Relaxed structures: LiNi2P2

In LiNi2P2, a fraction x of the P atoms was replaced by As. Every composition used one cell of 10 atoms with 4 of these sites, and the atoms and the lattice relaxed.

LiNi2P2 (Fmmm), relaxed in PBEsol (our DFT code):
{"group": "Fmmm", "cell": {"a": 5.26, "b": 5.283, "c": 9.089}, "sites": [["Li", "4a", 0, 0, 0], ["Ni", "8f", 0.25, 0.25, 0.25], ["P", "8i", 0, 0, 0.3812]]}

LiNi2P2 (Fmmm), relaxed in SOGGA11 (VASP):
{"group": "Fmmm", "cell": {"a": 5.355, "b": 5.382, "c": 9.215}, "sites": [["Li", "4a", 0, 0, 0], ["Ni", "8f", 0.25, 0.25, 0.25], ["P", "8i", 0, 0, 0.3838]]}

LiNi2P2 (Fmmm), relaxed in r2SCAN (our DFT code):
{"group": "Fmmm", "cell": {"a": 5.273, "b": 5.298, "c": 9.127}, "sites": [["Li", "4a", 0, 0, 0], ["Ni", "8f", 0.25, 0.25, 0.25], ["P", "8i", 0, 0, 0.3815]]}

LiNi2P2 (Fmmm), relaxed in HSE06 (our DFT code):
{"group": "Fmmm", "cell": {"a": 5.269, "b": 5.311, "c": 9.039}, "sites": [["Li", "4a", 0, 0, 0], ["Ni", "8f", 0.25, 0.25, 0.25], ["P", "8i", 0, 0, 0.3817]]}

Li2Ni4AsP3 (Amm2), relaxed in SOGGA11 (VASP):
{"group": "Amm2", "cell": {"a": 5.478, "b": 5.38, "c": 9.399}, "sites": [["As", "2a", 0, 0, 0.3865], ["Li", "2a", 0, 0, 0.0038], ["Li", "2b", 0.5, 0, 0.5029], ["Ni", "8f", 0.2585, 0.2472, 0.7464], ["P", "2a", 0, 0, 0.6272], ["P", "2b", 0.5, 0, 0.1124], ["P", "2b", 0.5, 0, 0.8818]]}

Li2Ni4AsP3 (Amm2), relaxed in r2SCAN (our DFT code):
{"group": "Amm2", "cell": {"a": 5.407, "b": 5.3, "c": 9.298}, "sites": [["As", "2a", 0, 0, 0.3839], ["Li", "2a", 0, 0, 0.005], ["Li", "2b", 0.5, 0, 0.5018], ["Ni", "8f", 0.2597, 0.2464, 0.7463], ["P", "2a", 0, 0, 0.6294], ["P", "2b", 0.5, 0, 0.1153], ["P", "2b", 0.5, 0, 0.8796]]}

LiNi2AsP (Cmcm), relaxed in SOGGA11 (VASP):
{"group": "Cmcm", "cell": {"a": 5.501, "b": 9.61, "c": 5.452}, "sites": [["As", "4c", 0, 0.3601, 0.25], ["Li", "4c", 0, 0.2499, 0.75], ["Ni", "8e", 0.2436, 0, 0], ["P", "4c", 0, 0.122, 0.25]]}

LiNi2AsP (Cmcm), relaxed in r2SCAN (our DFT code):
{"group": "Cmcm", "cell": {"a": 5.465, "b": 9.491, "c": 5.368}, "sites": [["As", "4c", 0, 0.364, 0.25], ["Li", "4c", 0, 0.2483, 0.75], ["Ni", "8e", 0.2407, 0, 0], ["P", "4c", 0, 0.12, 0.25]]}

LiNi2AsP (Cmcm), relaxed in HSE06 (our DFT code):
{"group": "Cmcm", "cell": {"a": 5.48, "b": 9.37, "c": 5.369}, "sites": [["As", "4c", 0, 0.1378, 0.25], ["Li", "4c", 0, 0.252, 0.75], ["Ni", "8e", 0.2413, 0.5, 0], ["P", "4c", 0, 0.3814, 0.25]]}

Li2Ni4As3P (Amm2), relaxed in SOGGA11 (VASP):
{"group": "Amm2", "cell": {"a": 5.594, "b": 5.461, "c": 9.812}, "sites": [["As", "2a", 0, 0, 0.3752], ["As", "2a", 0, 0, 0.619], ["As", "2b", 0.5, 0, 0.8887], ["Li", "2a", 0, 0, 0.0042], ["Li", "2b", 0.5, 0, 0.5041], ["Ni", "8f", 0.2595, 0.2473, 0.2461], ["P", "2b", 0.5, 0, 0.1245]]}

Li2Ni4As3P (Amm2), relaxed in r2SCAN (our DFT code):
{"group": "Amm2", "cell": {"a": 5.569, "b": 5.389, "c": 9.681}, "sites": [["As", "2a", 0, 0, 0.3773], ["As", "2a", 0, 0, 0.6293], ["As", "2b", 0.5, 0, 0.1153], ["Li", "2a", 0, 0, 0.9925], ["Li", "2b", 0.5, 0, 0.494], ["Ni", "8f", 0.2619, 0.2463, 0.7547], ["P", "2b", 0.5, 0, 0.8729]]}

LiNi2As2 (Fmmm), relaxed in PBEsol (our DFT code):
{"group": "Fmmm", "cell": {"a": 5.5, "b": 5.511, "c": 9.871}, "sites": [["As", "8i", 0, 0, 0.3753], ["Li", "4a", 0, 0, 0], ["Ni", "8f", 0.25, 0.25, 0.25]]}
